NiCu2Ti (F-43m)

NiCu2Ti was built from AgCu2Al (F-43m; itself made from Cu3Al by substitution) by replacing Al by Ti, then replacing Ag by Ni.

We optimised the atoms and lattice with plane-wave PBE in GPAW, keeping the symmetry. For comparison we relaxed it with the machine-learned potential SevenNet-0 and PBEsol (VASP).

Computing times, on virtual CPUs of a shared server
Method | k-points | One run
PBE (GPAW) | 10×10×10 | 99 s on 2 CPUs
PBEsol (VASP) | 10×10×10 | not given
SevenNet-0 | n/a | under 1 s on 1 CPU
One run is the wall time to compute the 4-atom cell from scratch, at fixed geometry with those k-points, plus any analysis of its bands, orbitals and charges, which differs between methods.

A machine-learned potential finds that this structure, once disturbed, distorts and gains at least 60 meV per atom. The density of states is a broadened average over interpolated bands, and can be 20% or more from the value at the Fermi level itself. The properties listed below are for a state with no moment on Ni. The Fermi velocity is from interpolated bands, which at times puts it 10 to 20% too low.

The crystal is cubic (F-43m). Its primitive cell in POSCAR format:
NiCu2Ti
1.0
0 2.9423 2.9423
2.9423 0 2.9423
2.9423 2.9423 0
Ti Cu Ni
1 2 1
Direct
0 0 0
0.5 0.5 0.5
0.25 0.25 0.25
0.75 0.75 0.75

At 0 K, SevenNet-0 finds almost no stiffness against one strain.

Property | Method and value
Formation energy (eV/atom) | PBE gives −0.156, SevenNet-0 gives −0.209, PBEsol gives −0.165
Volume per atom (Å³) | PBE gives 12.74, SevenNet-0 gives 12.66, PBEsol gives 12.13
Density of states at E_F (states/eV per atom) | PBE gives 0.90, PBEsol gives 0.87
Mean Fermi velocity (10⁵ m/s) | PBE gives 3.2, PBEsol gives 3.2

It has no band gap in PBE, and the states at the Fermi level are mainly Ti d and Ni d.